Relaxed structures: Nb2AlC

In Nb2AlC, one Al atom in 8 was replaced by Cd, Sn or Pb. All runs used one cell of 32 atoms, in which the atoms and the lattice relaxed.

Cd substituting for Al in Nb2AlC (P63/mmc), 1 in 8, relaxed in r2SCAN:
{"group": "P-6m2", "cell": {"a": 6.221, "c": 14.046}, "sites": [["Al", "1f", "2/3", "1/3", 0.5], ["Al", "3j", 0.0049, 0.5025, 0], ["Al", "3k", 0.1663, 0.3325, 0.5], ["C", "2h", "1/3", "2/3", 0.2518], ["C", "6n", 0.3339, 0.1669, 0.2514], ["Cd", "1a", 0, 0, 0], ["Nb", "2g", 0, 0, 0.3403], ["Nb", "2i", "2/3", "1/3", 0.1619], ["Nb", "6n", 0.1675, 0.3351, 0.1642], ["Nb", "6n", 0.5003, 0.0007, 0.3406]]}

Cd substituting for Al in Nb2AlC (P63/mmc), 1 in 8, relaxed in PBEsol:
{"group": "P-6m2", "cell": {"a": 6.193, "c": 13.939}, "sites": [["Al", "1f", "2/3", "1/3", 0.5], ["Al", "3j", 0.0036, 0.5018, 0], ["Al", "3k", 0.1662, 0.3323, 0.5], ["C", "2h", "1/3", "2/3", 0.2519], ["C", "6n", 0.3338, 0.1669, 0.2514], ["Cd", "1a", 0, 0, 0], ["Nb", "2g", 0, 0, 0.3398], ["Nb", "2i", "2/3", "1/3", 0.1626], ["Nb", "6n", 0.1675, 0.3349, 0.1646], ["Nb", "6n", 0.5003, 0.0006, 0.3401]]}

Sn substituting for Al in Nb2AlC (P63/mmc), 1 in 8, relaxed in r2SCAN:
{"group": "P-6m2", "cell": {"a": 6.233, "c": 13.982}, "sites": [["Al", "1f", "2/3", "1/3", 0.5], ["Al", "3j", 0.0012, 0.5006, 0], ["Al", "3k", 0.1666, 0.3332, 0.5], ["C", "2h", "1/3", "2/3", 0.252], ["C", "6n", 0.3335, 0.1668, 0.2515], ["Nb", "2g", 0, 0, 0.3402], ["Nb", "2i", "2/3", "1/3", 0.1618], ["Nb", "6n", 0.1674, 0.3349, 0.1633], ["Nb", "6n", 0.5002, 0.0004, 0.34], ["Sn", "1a", 0, 0, 0]]}

Sn substituting for Al in Nb2AlC (P63/mmc), 1 in 8, relaxed in PBEsol:
{"group": "P-6m2", "cell": {"a": 6.205, "c": 13.879}, "sites": [["Al", "1f", "2/3", "1/3", 0.5], ["Al", "3j", 0.0005, 0.5002, 0], ["Al", "3k", 0.1666, 0.3332, 0.5], ["C", "2h", "1/3", "2/3", 0.252], ["C", "6n", 0.3335, 0.1668, 0.2514], ["Nb", "2g", 0, 0, 0.3398], ["Nb", "2i", "2/3", "1/3", 0.1623], ["Nb", "6n", 0.1674, 0.3348, 0.1636], ["Nb", "6n", 0.5002, 0.0004, 0.3396], ["Sn", "1a", 0, 0, 0]]}

Pb substituting for Al in Nb2AlC (P63/mmc), 1 in 8, relaxed in r2SCAN:
{"group": "P-6m2", "cell": {"a": 6.244, "c": 14.005}, "sites": [["Al", "1f", "2/3", "1/3", 0.5], ["Al", "3j", 0.0037, 0.5018, 0], ["Al", "3k", 0.1666, 0.3332, 0.5], ["C", "2h", "1/3", "2/3", 0.253], ["C", "6n", 0.3336, 0.1668, 0.2521], ["Nb", "2g", 0, 0, 0.3407], ["Nb", "2i", "2/3", "1/3", 0.162], ["Nb", "6n", 0.168, 0.3359, 0.1648], ["Nb", "6n", 0.5004, 0.0008, 0.3404], ["Pb", "1a", 0, 0, 0]]}

Pb substituting for Al in Nb2AlC (P63/mmc), 1 in 8, relaxed in PBEsol:
{"group": "P-6m2", "cell": {"a": 6.214, "c": 13.907}, "sites": [["Al", "1f", "2/3", "1/3", 0.5], ["Al", "3j", 0.0026, 0.5013, 0], ["Al", "3k", 0.1666, 0.3331, 0.5], ["C", "2h", "1/3", "2/3", 0.253], ["C", "6n", 0.3337, 0.1668, 0.2521], ["Nb", "2g", 0, 0, 0.3402], ["Nb", "2i", "2/3", "1/3", 0.1626], ["Nb", "6n", 0.1679, 0.3358, 0.165], ["Nb", "6n", 0.5004, 0.0007, 0.3401], ["Pb", "1a", 0, 0, 0]]}
